Relaxed structures: Ba2CdTe3

One point defect at a time was put into Ba2CdTe3: Cd vacancy; Te vacancy (site 3 of 3). The perfect cell has 48 atoms. Its lattice was held, and the atoms relaxed.

Ba2CdTe3 (Pnma), relaxed in r2SCAN:
{"group": "Pnma", "cell": {"a": 9.938, "b": 4.794, "c": 19.296}, "sites": [["Ba", "4c", 0.0752, 0.25, 0.2139], ["Ba", "4c", 0.2462, 0.25, 0.9616], ["Cd", "4c", 0.13, 0.25, 0.6355], ["Te", "4c", 0.0114, 0.25, 0.4028], ["Te", "4c", 0.1147, 0.75, 0.0715], ["Te", "4c", 0.1909, 0.25, 0.7788]]}

Ba2CdTe3 (Pnma), relaxed in PBEsol:
{"group": "Pnma", "cell": {"a": 9.742, "b": 4.713, "c": 18.908}, "sites": [["Ba", "4c", 0.0721, 0.75, 0.2135], ["Ba", "4c", 0.2474, 0.75, 0.9627], ["Cd", "4c", 0.1308, 0.75, 0.6361], ["Te", "4c", 0.0124, 0.75, 0.4035], ["Te", "4c", 0.1103, 0.25, 0.0715], ["Te", "4c", 0.1957, 0.75, 0.7804]]}

A neutral Cd vacancy in Ba2CdTe3 (Pnma), 48-atom cell, spin-polarized, relaxed in r2SCAN:
47
Lattice="0 -9.5875 0 9.938 0 0 0 4.7937 19.2958" pbc="T T T"
Ba 2.717 -8.389 0.75
Ba 2.578 -3.595 0.803
Te 8.838 -3.595 1.389
Te 8.411 -8.389 1.694
Te 4.987 -6.016 1.913
Te 4.987 -1.174 1.913
Cd 6.238 -3.595 2.571
Ba 9.095 -5.93 4.142
Ba 9.095 -1.261 4.142
Te 1.753 -8.389 4.164
Te 1.855 -3.595 4.27
Te 6.796 1.198 5.156
Ba 4.196 -5.993 5.388
Te 6.806 -3.595 5.402
Ba 4.196 -1.197 5.388
Cd 1.294 -3.595 7.033
Cd 1.277 1.198 6.958
Te 9.823 -6.005 7.765
Te 9.823 -1.185 7.765
Te 3.86 1.198 8.139
Te 3.821 -3.595 8.261
Ba 7.397 -3.595 8.894
Ba 7.437 1.198 8.879
Ba 2.547 -5.999 10.366
Ba 2.547 -1.192 10.366
Te 6.122 -6.01 11.025
Te 6.122 -1.181 11.025
Te 0.125 -3.595 11.51
Te 0.135 1.198 11.516
Cd 8.668 -5.995 12.273
Cd 8.668 -1.196 12.273
Ba 5.73 -3.595 13.767
Ba 5.727 1.198 13.789
Te 3.07 -5.994 13.932
Te 3.07 -1.197 13.932
Te 8.063 -1.196 15.038
Te 8.063 3.593 15.038
Ba 0.753 -3.595 15.199
Ba 0.759 1.198 15.222
Cd 3.665 -1.213 16.704
Cd 3.665 3.61 16.704
Te 5.139 -3.595 17.362
Te 5.085 1.198 17.391
Te 1.153 -1.243 18.002
Te 1.153 3.64 18.002
Ba 7.466 -1.185 18.629
Ba 7.466 3.582 18.629

A neutral Cd vacancy in Ba2CdTe3 (Pnma), 48-atom cell, spin-polarized, relaxed in PBEsol (doubtful):
47
Lattice="0 -9.4259 0 9.7416 0 0 0 4.7129 18.9085" pbc="T T T"
Ba 2.524 -8.248 0.768
Ba 2.554 -3.535 0.757
Te 8.69 -3.535 1.352
Te 8.442 -8.248 1.549
Te 4.863 -5.945 1.873
Te 4.863 -1.124 1.873
Cd 6.102 -3.535 2.516
Ba 8.957 -5.873 4.027
Ba 8.957 -1.197 4.027
Te 1.822 -8.248 4.137
Te 1.87 -3.535 4.145
Te 6.727 1.178 5.101
Ba 4.17 -5.904 5.315
Te 6.744 -3.535 5.299
Ba 4.17 -1.165 5.315
Cd 1.292 -3.535 6.873
Cd 1.277 1.178 6.871
Te 9.635 -5.889 7.634
Te 9.635 -1.181 7.634
Te 3.838 1.178 8.03
Te 3.808 -3.535 8.087
Ba 7.291 1.178 8.647
Ba 7.277 -3.535 8.732
Ba 2.482 -5.892 10.14
Ba 2.482 -1.178 10.14
Te 5.962 -5.91 10.795
Te 5.962 -1.159 10.795
Te 0.133 -3.535 11.28
Te 0.134 1.178 11.268
Cd 8.482 -5.895 12.033
Cd 8.482 -1.174 12.033
Ba 5.582 -3.535 13.479
Ba 5.585 1.178 13.483
Te 2.959 -5.894 13.622
Te 2.959 -1.175 13.622
Te 7.847 -1.179 14.767
Te 7.847 3.536 14.767
Ba 0.705 -3.535 14.902
Ba 0.702 1.178 14.913
Cd 3.569 -1.188 16.362
Cd 3.569 3.545 16.362
Te 4.994 -3.535 17.05
Te 4.988 1.178 17.037
Te 1.066 -1.205 17.631
Te 1.066 3.562 17.631
Ba 7.293 -1.187 18.279
Ba 7.293 3.544 18.279

A neutral Te vacancy (site 3 of 3) in Ba2CdTe3 (Pnma), 48-atom cell, relaxed in r2SCAN:
47
Lattice="0 -9.5875 0 9.938 0 0 0 4.7937 19.2958" pbc="T T T"
Ba 2.742 -8.389 0.76
Ba 2.527 -3.595 0.817
Te 8.814 -3.595 1.405
Te 4.957 -6.005 1.902
Te 4.957 -1.186 1.902
Cd 7.119 -8.389 2.11
Cd 6.241 -3.595 2.608
Te 1.706 -8.389 4.142
Ba 9.096 -5.932 4.227
Ba 9.096 -1.258 4.227
Te 1.862 -3.595 4.292
Te 6.852 1.198 5.249
Ba 4.208 -6.036 5.426
Te 6.785 -3.595 5.416
Ba 4.208 -1.155 5.426
Cd 1.226 1.198 6.956
Cd 1.294 -3.595 7.056
Te 9.807 -5.989 7.793
Te 9.807 -1.201 7.793
Te 3.772 1.198 8.183
Te 3.817 -3.595 8.279
Ba 7.362 1.198 8.808
Ba 7.374 -3.595 8.923
Ba 2.505 -5.996 10.38
Ba 2.505 -1.194 10.38
Te 6.083 -6.019 11.033
Te 6.083 -1.172 11.033
Te 0.082 -3.595 11.548
Te 0.104 1.198 11.547
Cd 8.624 -6.006 12.277
Cd 8.624 -1.184 12.277
Ba 5.703 -3.595 13.763
Ba 5.689 1.198 13.788
Te 3.038 -5.988 13.963
Te 3.038 -1.202 13.963
Te 8.021 -1.193 15.054
Te 8.021 3.59 15.054
Ba 0.71 -3.595 15.204
Ba 0.719 1.198 15.222
Cd 3.621 -1.218 16.728
Cd 3.621 3.615 16.728
Te 5.125 -3.595 17.381
Te 5.046 1.198 17.41
Te 1.107 -1.262 18.041
Te 1.107 3.659 18.041
Ba 7.432 -1.173 18.603
Ba 7.432 3.57 18.603

A neutral Te vacancy (site 3 of 3) in Ba2CdTe3 (Pnma), 48-atom cell, relaxed in PBEsol:
47
Lattice="0 -9.4259 0 9.7416 0 0 0 4.7129 18.9085" pbc="T T T"
Ba 2.669 -8.248 0.724
Ba 2.51 -3.535 0.782
Te 8.689 -3.535 1.368
Te 4.864 -5.927 1.871
Te 4.864 -1.142 1.871
Cd 6.982 -8.248 2.081
Cd 6.135 -3.535 2.559
Te 1.707 -8.248 4.041
Ba 8.927 -5.837 4.128
Ba 8.927 -1.233 4.128
Te 1.852 -3.535 4.171
Te 6.727 1.178 5.161
Ba 4.129 -5.93 5.339
Te 6.677 -3.535 5.334
Ba 4.129 -1.14 5.339
Cd 1.209 1.178 6.816
Cd 1.27 -3.535 6.904
Te 9.603 -5.888 7.652
Te 9.603 -1.182 7.652
Te 3.736 1.178 8.032
Te 3.78 -3.535 8.111
Ba 7.231 1.178 8.644
Ba 7.244 -3.535 8.758
Ba 2.447 -5.893 10.162
Ba 2.447 -1.176 10.162
Te 5.926 -5.917 10.806
Te 5.926 -1.152 10.806
Te 0.094 -3.535 11.302
Te 0.108 1.178 11.294
Cd 8.447 -5.903 12.039
Cd 8.447 -1.167 12.039
Ba 5.566 -3.535 13.47
Ba 5.56 1.178 13.499
Te 2.942 -5.89 13.651
Te 2.942 -1.18 13.651
Te 7.823 -1.176 14.781
Te 7.823 3.533 14.781
Ba 0.677 -3.535 14.908
Ba 0.684 1.178 14.923
Cd 3.554 -1.198 16.384
Cd 3.554 3.555 16.384
Te 5.043 -3.535 17.04
Te 4.974 1.178 17.067
Te 1.054 -1.23 17.673
Te 1.054 3.587 17.673
Ba 7.286 -1.157 18.245
Ba 7.286 3.513 18.245
